Relaxed structures: MgZnMo2O8

Shear strain was applied to MgZnMo2O8 between [010] and [001]. The strain is the decrease of the right angle between them, in hundredths of a radian. Indices refer to the conventional cell of the ordered crystal (P2). Only the atoms relaxed in the strained cells.

MgZnMo2O8 (P2), +0.75% shear strain between [010] and [001], relaxed in r2SCAN (VASP):
12
Lattice="0 0.0006 4.6863 5.7157 0.0214 0 0.0183 4.8844 0.0013" pbc="T T T"
Mo 1.091 2.445 0.014
O 0.608 0.932 1.018
O 5.118 3.384 1.019
O 3.551 0.753 1.2
O 2.169 3.206 1.202
Mg 1.857 0.008 2.349
Zn 3.93 2.455 2.332
O 2.151 1.693 3.491
O 3.558 4.155 3.484
O 5.102 1.538 3.665
O 0.616 3.965 3.677
Mo 4.635 0.019 4.673

MgZnMo2O8 (P2), +0.75% shear strain between [010] and [001], relaxed in PBEsol (VASP):
12
Lattice="0 -0.0007 4.6819 5.6996 0.0214 0 0.0183 4.8782 -0.0002" pbc="T T T"
Mo 1.075 2.442 0.011
O 0.601 0.92 1.009
O 5.106 3.372 1.017
O 3.545 0.749 1.203
O 2.161 3.191 1.204
Mg 1.854 0.007 2.346
Zn 3.908 2.452 2.331
O 2.146 1.7 3.483
O 3.554 4.154 3.477
O 5.093 1.544 3.661
O 0.61 3.966 3.678
Mo 4.635 0.019 4.67

MgZnMo2O8 (P2), +1.5% shear strain between [010] and [001], relaxed in r2SCAN (VASP):
12
Lattice="0 0.0006 4.6863 5.7157 0.0428 0 0.0367 4.8844 0.0013" pbc="T T T"
Mo 1.101 2.449 0.026
O 0.614 0.937 1.021
O 5.134 3.403 1.017
O 3.557 0.765 1.199
O 2.187 3.214 1.205
Zn 3.94 2.469 2.322
Mg 1.856 0.015 2.354
O 2.152 1.7 3.493
O 3.571 4.167 3.483
O 5.104 1.556 3.663
O 0.63 3.97 3.68
Mo 4.634 0.038 4.661

MgZnMo2O8 (P2), +1.5% shear strain between [010] and [001], relaxed in PBEsol (VASP):
12
Lattice="0 -0.0007 4.6819 5.6996 0.0428 0 0.0366 4.8782 -0.0002" pbc="T T T"
Mo 1.085 2.444 0.022
O 0.605 0.924 1.011
O 5.121 3.391 1.016
O 3.55 0.762 1.202
O 2.177 3.198 1.206
Zn 3.918 2.465 2.322
Mg 1.853 0.014 2.35
O 2.149 1.706 3.485
O 3.568 4.167 3.475
O 5.096 1.564 3.66
O 0.625 3.97 3.681
Mo 4.635 0.038 4.66

MgZnMo2O8 (P2), +2.25% shear strain between [010] and [001], relaxed in r2SCAN (VASP):
12
Lattice="0 0.0006 4.6863 5.7157 0.0642 0 0.055 4.8844 0.0013" pbc="T T T"
Mo 1.11 2.451 0.038
O 0.619 0.942 1.024
O 5.149 3.421 1.015
O 3.562 0.778 1.198
O 2.204 3.221 1.207
Zn 3.95 2.483 2.312
Mg 1.856 0.022 2.359
O 2.153 1.707 3.495
O 3.583 4.179 3.482
O 5.106 1.575 3.662
O 0.643 3.975 3.683
Mo 4.633 0.057 4.648

MgZnMo2O8 (P2), +2.25% shear strain between [010] and [001], relaxed in PBEsol (VASP):
12
Lattice="0 -0.0007 4.6819 5.6996 0.0641 0 0.0549 4.8782 -0.0002" pbc="T T T"
Mo 1.095 2.446 0.033
O 0.609 0.928 1.014
O 5.136 3.411 1.014
O 3.554 0.774 1.201
O 2.193 3.205 1.208
Zn 3.928 2.479 2.313
Mg 1.853 0.021 2.355
O 2.15 1.712 3.487
O 3.582 4.179 3.474
O 5.099 1.583 3.659
O 0.639 3.974 3.684
Mo 4.634 0.058 4.649
